Relaxed structures: TaNbP2

The amount of Ti in TaNbP2 was varied, by putting it in place of one Ta atom (site 2 of 2) in cells of 36 and 24 atoms. In each cell the atoms and the lattice relaxed.

TaNbP2 (C2), relaxed in r2SCAN (our DFT code):
{"group": "C2", "cell": {"a": 4.71, "b": 11.431, "c": 7.445, "beta": 108.38}, "sites": [["Nb", "2b", 0, 0.8327, 0.5], ["Nb", "4c", 0.1647, 0.583, 0.3329], ["P", "2a", 0, 0.6669, 0], ["P", "2b", 0, 0.4154, 0.5], ["P", "4c", 0.1651, 0.166, 0.333], ["P", "4c", 0.1655, 0.9163, 0.8337], ["Ta", "2a", 0, 0.0836, 0], ["Ta", "4c", 0.165, 0.3333, 0.8337]]}

TaNbP2 (C2), relaxed in BEEF-vdW (VASP):
{"group": "C2", "cell": {"a": 4.723, "b": 11.417, "c": 7.465, "beta": 108.36}, "sites": [["Nb", "2b", 0, 0.8328, 0.5], ["Nb", "4c", 0.1647, 0.5831, 0.333], ["P", "2a", 0, 0.6666, 0], ["P", "2b", 0, 0.4154, 0.5], ["P", "4c", 0.1653, 0.9162, 0.8332], ["P", "4c", 0.1655, 0.1658, 0.3335], ["Ta", "2a", 0, 0.0838, 0], ["Ta", "4c", 0.1649, 0.3335, 0.8337]]}

TaNbP2 (C2), relaxed in HSE06 (our DFT code):
{"group": "C2", "cell": {"a": 4.691, "b": 11.358, "c": 7.414, "beta": 108.36}, "sites": [["Nb", "2b", 0, 0.8328, 0.5], ["Nb", "4c", 0.1648, 0.583, 0.333], ["P", "2a", 0, 0.6666, 0], ["P", "2b", 0, 0.4156, 0.5], ["P", "4c", 0.1653, 0.9163, 0.8329], ["P", "4c", 0.1657, 0.1658, 0.3337], ["Ta", "2a", 0, 0.0837, 0], ["Ta", "4c", 0.165, 0.3334, 0.8336]]}

Ti substituting for Ta (site 2 of 2) in TaNbP2 (C2), 11.1% Ti, relaxed in r2SCAN (our DFT code):
36
Lattice="-0.0039 -5.7142 -7.0629 -0.0039 5.7142 -7.0629 7.0635 -5.7142 0.0039" pbc="T T T"
Nb 4.693 -4.766 -11.773
P 7.052 -3.817 -11.771
Nb 3.524 -1.914 -10.587
P 1.171 -0.968 -10.589
Nb 2.357 -4.766 -9.416
P 0.004 -3.817 -9.413
P 4.709 -3.817 -9.411
Nb 0.004 0.948 -9.414
P 2.348 1.892 -9.403
P 5.88 -6.671 -8.236
Ta 1.163 -1.909 -8.237
Ta 5.867 -1.907 -8.231
P 3.516 -0.932 -8.231
Ta 7.057 -10.471 -7.059
Ta 4.708 -4.757 -7.06
P 2.351 -3.808 -7.062
Ti 2.351 0.967 -7.062
P 0.006 1.902 -7.07
P 4.695 1.902 -7.053
Ta 5.898 -7.621 -5.888
P 3.534 -6.676 -5.888
Ta 3.538 -1.909 -5.886
P 5.885 -0.957 -5.884
P 1.185 -0.932 -5.893
Ta 1.181 3.804 -5.885
Nb 2.344 -4.766 -4.708
Nb 7.051 -4.765 -4.707
P 4.697 -3.817 -4.71
P 2.353 1.892 -4.72
P 5.884 -6.682 -3.528
Nb 1.177 -1.914 -3.536
Nb 5.884 -1.916 -3.528
P 3.531 -0.968 -3.535
Nb 4.717 -4.765 -2.35
Ta 3.525 -1.91 -1.175
P 1.171 -0.962 -1.172

Ti substituting for Ta (site 2 of 2) in TaNbP2 (C2), 11.1% Ti, relaxed in PBEsol (our DFT code):
36
Lattice="-0.0043 -5.6495 -7.0231 -0.0043 5.6495 -7.0231 7.0235 -5.6495 0.0043" pbc="T T T"
Ta 1.169 -1.885 -12.875
Nb 4.668 -4.71 -11.704
P 7.013 -3.777 -11.701
Nb 3.503 -1.89 -10.527
P 1.164 -0.958 -10.529
Nb 2.343 -4.709 -9.363
P 4.68 -3.777 -9.361
Nb 0.001 0.94 -9.362
P 2.333 1.864 -9.347
P 5.846 -6.598 -8.192
Ta 1.157 -1.884 -8.19
Ta 5.833 -1.883 -8.185
P 3.494 -0.919 -8.185
Ta 7.015 -10.35 -7.02
Ta 4.682 -4.701 -7.019
P 2.337 -3.771 -7.022
Ti 2.337 0.957 -7.022
P 0.012 1.873 -7.031
P 4.662 1.873 -7.012
Ta 5.864 -7.533 -5.854
P 3.513 -6.602 -5.85
Ta 3.517 -1.884 -5.853
P 1.18 -0.919 -5.858
P 5.851 -0.949 -5.847
Nb 2.331 -4.709 -4.68
Nb 7.011 -4.707 -4.679
P 4.671 -3.776 -4.68
P 2.341 1.864 -4.696
P 5.851 -6.606 -3.508
Nb 1.171 -1.89 -3.516
Nb 5.851 -1.89 -3.508
P 3.51 -0.958 -3.514
Nb 4.69 -4.707 -2.337
P 0.006 1.874 -2.34
Ta 3.504 -1.885 -1.168
P 1.165 -0.953 -1.17

Ti substituting for Ta (site 2 of 2) in TaNbP2 (C2), 11.1% Ti, relaxed in BEEF-vdW (VASP):
36
Lattice="-0.0057 -5.7064 -7.0806 -0.0057 5.7064 -7.0806 7.081 -5.7064 0.0057" pbc="T T T"
Ta 1.177 -1.906 -12.98
Nb 4.703 -4.758 -11.799
P 7.068 -3.814 -11.796
Nb 3.53 -1.91 -10.612
P 1.171 -0.967 -10.616
Nb 2.361 -4.757 -9.44
P 4.717 -3.814 -9.437
Nb 0 0.948 -9.439
P 2.35 1.885 -9.425
P 5.892 -6.663 -8.258
Ta 1.165 -1.904 -8.258
Ta 5.879 -1.903 -8.251
P 3.522 -0.928 -8.252
Ta 7.072 -10.456 -7.076
Ta 4.719 -4.749 -7.076
P 2.355 -3.807 -7.079
Ti 2.355 0.965 -7.079
P 0.009 1.894 -7.089
P 4.7 1.894 -7.068
Ta 5.911 -7.61 -5.901
P 3.541 -6.667 -5.897
Ta 3.545 -1.904 -5.9
P 5.898 -0.957 -5.894
P 1.188 -0.928 -5.906
Nb 2.349 -4.757 -4.718
Nb 7.067 -4.756 -4.716
P 4.709 -3.813 -4.717
P 2.359 1.885 -4.733
P 5.898 -6.672 -3.536
Nb 1.18 -1.91 -3.545
Nb 5.898 -1.911 -3.536
P 3.538 -0.967 -3.542
Nb 4.729 -4.756 -2.355
P 0.006 1.893 -2.36
Ta 3.533 -1.906 -1.177
P 1.174 -0.961 -1.179

Ti substituting for Ta (site 2 of 2) in TaNbP2 (C2), 11.1% Ti, relaxed in HSE06 (our DFT code):
36
Lattice="-0.0029 -5.7029 -7.0203 -0.0029 5.7029 -7.0203 7.0206 -5.7029 0.0029" pbc="T T T"
Nb 4.667 -4.761 -11.701
P 7.012 -3.811 -11.696
Nb 3.504 -1.912 -10.523
P 1.165 -0.963 -10.527
Nb 2.344 -4.756 -9.361
P 4.68 -3.811 -9.36
Nb 0.005 0.942 -9.358
P 2.334 1.885 -9.349
P 5.844 -6.657 -8.192
Ta 1.158 -1.902 -8.188
Ta 5.833 -1.905 -8.183
P 3.495 -0.924 -8.186
Ta 7.014 -10.452 -7.018
Ta 4.681 -4.749 -7.018
P 2.337 -3.802 -7.019
Ti 2.337 0.966 -7.019
P 0.011 1.893 -7.028
P 4.664 1.893 -7.011
Ta 5.863 -7.608 -5.853
Ta 3.517 -1.902 -5.85
P 1.179 -0.924 -5.853
Ta 1.177 3.796 -5.852
P 3.514 -6.659 -5.845
P 5.851 -0.954 -5.844
Nb 2.331 -4.756 -4.678
Nb 7.008 -4.756 -4.677
P 4.67 -3.808 -4.677
P 2.341 1.885 -4.69
P 5.849 -6.666 -3.508
Nb 1.171 -1.912 -3.515
Nb 5.849 -1.91 -3.508
P 3.509 -0.963 -3.511
Nb 4.69 -4.756 -2.338
P 0.007 1.895 -2.341
Ta 3.5 -1.907 -1.166
P 1.163 -0.956 -1.173

Ti substituting for Ta (site 2 of 2) in TaNbP2 (C2), 16.7% Ti, relaxed in r2SCAN (our DFT code):
24
Lattice="2.3545 -5.7152 -0.0018 2.3539 0.002 7.0593 -7.0636 -5.7153 -0.001" pbc="T T T"
P -2.364 -9.525 0.006
Ta -2.355 -4.756 -0.001
Ta -5.876 -7.63 1.179
Ta -1.165 -7.621 1.169
P -3.531 -6.673 1.173
P 1.186 -6.649 1.166
P -2.361 -3.815 2.349
P 2.356 -3.824 2.337
Nb -4.718 -4.765 2.352
Nb -0.011 -4.768 2.35
Nb -3.533 -7.634 3.533
P -1.178 -6.682 3.527
Nb -1.177 -1.912 3.524
P 1.177 -0.968 3.529
P -2.355 -9.54 4.719
Nb -2.345 -4.768 4.709
Nb 2.363 -4.765 4.704
P 0.005 -3.813 4.708
Ta -1.192 -7.621 5.881
P -3.539 -6.652 5.892
P 1.174 -6.668 5.881
Ta 1.165 -1.91 5.886
P 2.363 -3.811 7.049
Ti -2.353 -10.47 7.055

Ti substituting for Ta (site 2 of 2) in TaNbP2 (C2), 16.7% Ti, relaxed in PBEsol (our DFT code):
24
Lattice="2.3399 -5.6373 -0.0054 2.3332 0.004 7.0208 -7.0297 -5.6414 0.0068" pbc="T T T"
Ti -4.686 -10.332 0.002
P -2.363 -9.406 0.008
Ta -2.345 -4.691 0.002
Ta -5.852 -7.526 1.178
Ta -1.163 -7.515 1.163
P -3.519 -6.587 1.173
P 1.177 -6.556 1.157
Nb -4.696 -4.7 2.35
Nb -0.015 -4.699 2.338
P -2.352 -3.768 2.343
P 2.341 -3.778 2.319
Nb -3.522 -7.529 3.519
P -1.181 -6.592 3.509
Nb -1.177 -1.88 3.506
P 1.167 -0.956 3.509
P -2.355 -9.419 4.702
Nb -2.34 -4.7 4.688
Nb 2.342 -4.697 4.675
P -0.004 -3.765 4.68
P 1.158 -6.579 5.845
Ta -1.196 -7.513 5.85
P -3.533 -6.561 5.865
Ta 1.152 -1.879 5.854
P 2.347 -3.767 7.01

Ti substituting for Ta (site 2 of 2) in TaNbP2 (C2), 16.7% Ti, relaxed in BEEF-vdW (VASP):
24
Lattice="2.3603 -5.7019 -0.0013 2.3622 0.0024 7.0792 -7.0839 -5.7031 -0.0028" pbc="T T T"
P -2.377 -9.509 0.006
Ta -2.362 -4.743 -0.002
Ta -5.893 -7.612 1.181
Ta -1.167 -7.603 1.172
P -3.541 -6.659 1.179
P 1.191 -6.631 1.17
P -4.719 -9.523 2.34
Nb -4.73 -4.753 2.361
Nb -0.011 -4.754 2.357
P -2.366 -3.808 2.359
Nb -3.543 -7.616 3.542
P -1.182 -6.667 3.535
Nb -1.18 -1.904 3.532
P 1.182 -0.967 3.538
P -2.363 -9.524 4.734
Nb -2.35 -4.755 4.721
Nb 2.369 -4.753 4.715
P 0.005 -3.806 4.716
Ta -1.196 -7.601 5.896
P 1.178 -6.653 5.894
P -3.55 -6.634 5.906
Ta 1.169 -1.903 5.902
Ti -2.359 -10.446 7.074
P 2.376 -3.808 7.067

Ti substituting for Ta (site 2 of 2) in TaNbP2 (C2), 16.7% Ti, relaxed in HSE06 (our DFT code):
24
Lattice="2.3451 -5.6647 -0.0033 2.3376 0.0011 7.0328 -7.035 -5.6646 0.0066" pbc="T T T"
Ti -4.688 -10.379 0.003
P -2.36 -9.448 0.01
Ta -2.345 -4.714 0.002
Ta -5.853 -7.557 1.181
Ta -1.16 -7.55 1.166
P -3.519 -6.614 1.179
P 1.182 -6.584 1.165
Nb -0.012 -4.726 2.343
P -2.353 -3.784 2.348
P 2.346 -3.798 2.328
Nb -4.7 -4.725 2.351
Nb -3.522 -7.565 3.527
P -1.176 -6.621 3.517
Nb -1.176 -1.892 3.513
P 1.169 -0.958 3.516
P -2.352 -9.462 4.707
Nb -2.34 -4.726 4.695
Nb 2.349 -4.725 4.685
P -0.001 -3.783 4.687
Ta -1.193 -7.551 5.864
P -3.533 -6.587 5.872
P 1.164 -6.61 5.854
Ta 1.156 -1.889 5.864
P 2.352 -3.784 7.023
